MoCo2Ni (I4/mmm)

The starting structure is a calculated one from the Alexandria database (agm003176367).

PBEsol: plane-wave DFT (VASP), gave the structure
MACE-MPA-0: machine-learned potential, relaxed for itself
r2SCAN: meta-GGA DFT (VASP), at the PBEsol geometry
TASK: meta-GGA DFT (VASP), at the PBEsol geometry

Computing times, on virtual CPUs of a shared Intel Xeon server
Method | k-points | One run
PBEsol (VASP) | 15×15×15 | 2.5 min on 1 CPU
r2SCAN (VASP) | 15×15×15 | 8.4 min on 2 CPUs
TASK (VASP) | 15×15×15 | 29 min on 2 CPUs
RPA@r2SCAN (VASP) | n/a | 48 min on 16 CPUs
MACE-MPA-0 | n/a | under 1 s on 1 CPU
One run is the wall time to compute the 4-atom cell from scratch, at fixed geometry with those k-points, plus any analysis of its bands, orbitals and charges, which differs between methods. The RPA's time for a cell covers about twenty starts of its program, on the primitive cell and several k-meshes, which count as one run.

The properties listed below are for a state with no moment on Co or Ni. The Fermi velocity is from interpolated bands, which at times puts it 10 to 20% too low. TASK is a meta-GGA for band gaps, whose exchange depends strongly on the kinetic energy density, with LDA correlation. The density of states is a broadened average over interpolated bands, and can be 20% or more from the value at the Fermi level itself.

The crystal is tetragonal (I4/mmm). Its primitive cell in extended XYZ format, in Å:
4
Lattice="-1.7961 1.7961 3.4837 1.7961 -1.7961 3.4837 1.7961 1.7961 -3.4837" pbc="T T T"
Co 0 1.796 1.742
Co 1.796 0 1.742
Ni 0 0 3.484
Mo 0 0 0

At 0 K, MACE-MPA-0 finds no imaginary vibration in a supercell of 32 atoms. The RPA's numerical error is about 5 meV per atom in a crystal with a clear gap and 15 in one without, or at times three times that, so it doesn't resolve smaller differences. Its formation energies count from magnetic elements whose own energies can be 0.1 to 0.2 eV per atom off. In RPA@r2SCAN (VASP), at the PBEsol geometry and so with some strain energy, this crystal's formation energy from the elements is 0.073 eV/atom.

Formation energy (eV/atom): PBEsol gives −0.052, MACE-MPA-0 gives −0.020
Volume per atom (Å³): PBEsol gives 11.24, MACE-MPA-0 gives 11.63
Bulk modulus (GPa): MACE-MPA-0 gives 264
Density of states at E_F (states/eV per atom): PBEsol gives 1.21, r2SCAN gives 1.08, TASK gives 1.09
Mean Fermi velocity (10⁵ m/s): PBEsol gives 2.2, r2SCAN gives 2.4, TASK gives 2.4

It has no band gap in PBEsol, and the states at the Fermi level are mainly Co d and Ni d.